Relaxed structures: CuGaSe2

A uniaxial stress strained CuGaSe2 along [100]. Positive strain is tensile. The atoms and the rest of the lattice relaxed, so that the only stress is the imposed one.

CuGaSe2 (I-42d), -1.6% uniaxial strain along [100], relaxed in HSE06 (our DFT code):
{"group": "I2_12_12_1", "cell": {"a": 5.559, "b": 5.682, "c": 11.177}, "sites": [["Cu", "4c", 0, 0.25, 0.6244], ["Ga", "4c", 0, 0.25, 0.1254], ["Se", "4a", 0.2498, 0, 0.75], ["Se", "4b", 0.25, 0.4982, 0]]}

CuGaSe2 (I-42d), -1.6% uniaxial strain along [100], relaxed in PBEsol (our DFT code):
{"group": "I2_12_12_1", "cell": {"a": 5.48, "b": 5.603, "c": 11.143}, "sites": [["Cu", "4c", 0, 0.25, 0.6247], ["Ga", "4c", 0, 0.25, 0.1253], ["Se", "4a", 0.2407, 0, 0.75], ["Se", "4b", 0.25, 0.4924, 0.5]]}

CuGaSe2 (I-42d), -1.6% uniaxial strain along [100], relaxed in r2SCAN (our DFT code):
{"group": "I2_12_12_1", "cell": {"a": 5.518, "b": 5.641, "c": 11.166}, "sites": [["Cu", "4c", 0, 0.25, 0.6246], ["Ga", "4c", 0, 0.25, 0.1253], ["Se", "4a", 0.2451, 0, 0.75], ["Se", "4b", 0.25, 0.4968, 0.5]]}

CuGaSe2 (I-42d), -1.6% uniaxial strain along [100], relaxed in r2SCAN+D3(BJ)-ATM (our DFT code):
{"group": "I2_12_12_1", "cell": {"a": 5.495, "b": 5.619, "c": 11.121}, "sites": [["Cu", "4c", 0, 0.25, 0.6245], ["Ga", "4c", 0, 0.25, 0.1254], ["Se", "4a", 0.2448, 0, 0.75], ["Se", "4b", 0.25, 0.4966, 0.5]]}

CuGaSe2 (I-42d), -0.8% uniaxial strain along [100], relaxed in HSE06 (our DFT code):
{"group": "I2_12_12_1", "cell": {"a": 5.605, "b": 5.666, "c": 11.143}, "sites": [["Cu", "4c", 0, 0.25, 0.6247], ["Ga", "4c", 0, 0.25, 0.1252], ["Se", "4a", 0.2495, 0, 0.25], ["Se", "4b", 0.25, 0.4985, 0]]}

CuGaSe2 (I-42d), -0.8% uniaxial strain along [100], relaxed in PBEsol (our DFT code):
{"group": "I2_12_12_1", "cell": {"a": 5.525, "b": 5.586, "c": 11.109}, "sites": [["Cu", "4c", 0, 0.25, 0.6248], ["Ga", "4c", 0, 0.25, 0.1251], ["Se", "4a", 0.2413, 0, 0.75], ["Se", "4b", 0.25, 0.4921, 0.5]]}

CuGaSe2 (I-42d), -0.8% uniaxial strain along [100], relaxed in r2SCAN (our DFT code):
{"group": "I2_12_12_1", "cell": {"a": 5.563, "b": 5.624, "c": 11.132}, "sites": [["Cu", "4c", 0, 0.25, 0.6248], ["Ga", "4c", 0, 0.25, 0.1252], ["Se", "4a", 0.2457, 0, 0.75], ["Se", "4b", 0.25, 0.4966, 0.5]]}

CuGaSe2 (I-42d), -0.8% uniaxial strain along [100], relaxed in r2SCAN+D3(BJ)-ATM (our DFT code):
{"group": "I2_12_12_1", "cell": {"a": 5.54, "b": 5.601, "c": 11.088}, "sites": [["Cu", "4c", 0, 0.25, 0.6248], ["Ga", "4c", 0, 0.25, 0.1252], ["Se", "4a", 0.2454, 0, 0.75], ["Se", "4b", 0.25, 0.4963, 0.5]]}

CuGaSe2 (I-42d), +0.8% uniaxial strain along [100], relaxed in HSE06 (our DFT code):
{"group": "I2_12_12_1", "cell": {"a": 5.635, "b": 5.695, "c": 11.076}, "sites": [["Cu", "4c", 0, 0.25, 0.6247], ["Ga", "4c", 0, 0.25, 0.1252], ["Se", "4a", 0.249, 0.5, 0.25], ["Se", "4b", 0.25, 0.0021, 0]]}

CuGaSe2 (I-42d), +0.8% uniaxial strain along [100], relaxed in PBEsol (our DFT code):
{"group": "I2_12_12_1", "cell": {"a": 5.553, "b": 5.614, "c": 11.041}, "sites": [["Cu", "4c", 0, 0.25, 0.6248], ["Ga", "4c", 0, 0.25, 0.1252], ["Se", "4a", 0.2415, 0.5, 0.75], ["Se", "4b", 0.25, 0.0076, 0.5]]}

CuGaSe2 (I-42d), +0.8% uniaxial strain along [100], relaxed in r2SCAN (our DFT code):
{"group": "I2_12_12_1", "cell": {"a": 5.592, "b": 5.652, "c": 11.065}, "sites": [["Cu", "4c", 0, 0.25, 0.6248], ["Ga", "4c", 0, 0.25, 0.1252], ["Se", "4a", 0.2461, 0.5, 0.75], ["Se", "4b", 0.25, 0.003, 0.5]]}

CuGaSe2 (I-42d), +0.8% uniaxial strain along [100], relaxed in r2SCAN+D3(BJ)-ATM (our DFT code):
{"group": "I2_12_12_1", "cell": {"a": 5.569, "b": 5.629, "c": 11.021}, "sites": [["Cu", "4c", 0, 0.25, 0.6248], ["Ga", "4c", 0, 0.25, 0.1252], ["Se", "4a", 0.2458, 0.5, 0.75], ["Se", "4b", 0.25, 0.0033, 0.5]]}

CuGaSe2 (I-42d), +1.6% uniaxial strain along [100], relaxed in HSE06 (our DFT code):
{"group": "I2_12_12_1", "cell": {"a": 5.62, "b": 5.74, "c": 11.043}, "sites": [["Cu", "4c", 0, 0.25, 0.6244], ["Ga", "4c", 0, 0.25, 0.1255], ["Se", "4a", 0.2492, 0.5, 0.25], ["Se", "4b", 0.25, 0.0028, 0]]}

CuGaSe2 (I-42d), +1.6% uniaxial strain along [100], relaxed in PBEsol (our DFT code):
{"group": "I2_12_12_1", "cell": {"a": 5.537, "b": 5.659, "c": 11.009}, "sites": [["Cu", "4c", 0, 0.25, 0.6246], ["Ga", "4c", 0, 0.25, 0.1253], ["Se", "4a", 0.2412, 0.5, 0.75], ["Se", "4b", 0.25, 0.007, 0.5]]}

CuGaSe2 (I-42d), +1.6% uniaxial strain along [100], relaxed in r2SCAN (our DFT code):
{"group": "I2_12_12_1", "cell": {"a": 5.577, "b": 5.697, "c": 11.033}, "sites": [["Cu", "4c", 0, 0.25, 0.6245], ["Ga", "4c", 0, 0.25, 0.1254], ["Se", "4a", 0.2458, 0.5, 0.75], ["Se", "4b", 0.25, 0.0024, 0.5]]}

CuGaSe2 (I-42d), +1.6% uniaxial strain along [100], relaxed in r2SCAN+D3(BJ)-ATM (our DFT code):
{"group": "I2_12_12_1", "cell": {"a": 5.553, "b": 5.674, "c": 10.988}, "sites": [["Cu", "4c", 0, 0.25, 0.6245], ["Ga", "4c", 0, 0.25, 0.1254], ["Se", "4a", 0.2455, 0.5, 0.75], ["Se", "4b", 0.25, 0.0027, 0.5]]}

CuGaSe2 (I-42d), +1.6% uniaxial strain along [100], relaxed in LDA (CP2K):
{"group": "I2_12_12_1", "cell": {"a": 5.506, "b": 5.627, "c": 10.942}, "sites": [["Cu", "4c", 0, 0.25, 0.6246], ["Ga", "4c", 0, 0.25, 0.1253], ["Se", "4a", 0.2413, 0.5, 0.75], ["Se", "4b", 0.25, 0.0069, 0.5]]}

CuGaSe2 (I-42d), +1.6% uniaxial strain along [100], other dimensions held, relaxed in HSE06 (our DFT code):
{"group": "I2_12_12_1", "cell": {"a": 5.65, "b": 5.74, "c": 11.11}, "sites": [["Cu", "4c", 0, 0.25, 0.6246], ["Ga", "4c", 0, 0.25, 0.1253], ["Se", "4a", 0.2485, 0.5, 0.25], ["Se", "4b", 0.25, 0.003, 0]]}

CuGaSe2 (I-42d), +1.6% uniaxial strain along [100], other dimensions held, relaxed in PBEsol (our DFT code):
{"group": "I2_12_12_1", "cell": {"a": 5.569, "b": 5.659, "c": 11.075}, "sites": [["Cu", "4c", 0, 0.25, 0.6247], ["Ga", "4c", 0, 0.25, 0.1252], ["Se", "4a", 0.2416, 0.5, 0.75], ["Se", "4b", 0.25, 0.0071, 0.5]]}

CuGaSe2 (I-42d), +1.6% uniaxial strain along [100], other dimensions held, relaxed in r2SCAN (our DFT code):
{"group": "I2_12_12_1", "cell": {"a": 5.608, "b": 5.697, "c": 11.099}, "sites": [["Cu", "4c", 0, 0.25, 0.6247], ["Ga", "4c", 0, 0.25, 0.1253], ["Se", "4a", 0.2463, 0.5, 0.75], ["Se", "4b", 0.25, 0.0023, 0.5]]}

CuGaSe2 (I-42d), +1.6% uniaxial strain along [100], other dimensions held, relaxed in r2SCAN+D3(BJ)-ATM (our DFT code):
{"group": "I2_12_12_1", "cell": {"a": 5.585, "b": 5.674, "c": 11.055}, "sites": [["Cu", "4c", 0, 0.25, 0.6246], ["Ga", "4c", 0, 0.25, 0.1253], ["Se", "4a", 0.246, 0.5, 0.75], ["Se", "4b", 0.25, 0.0027, 0.5]]}
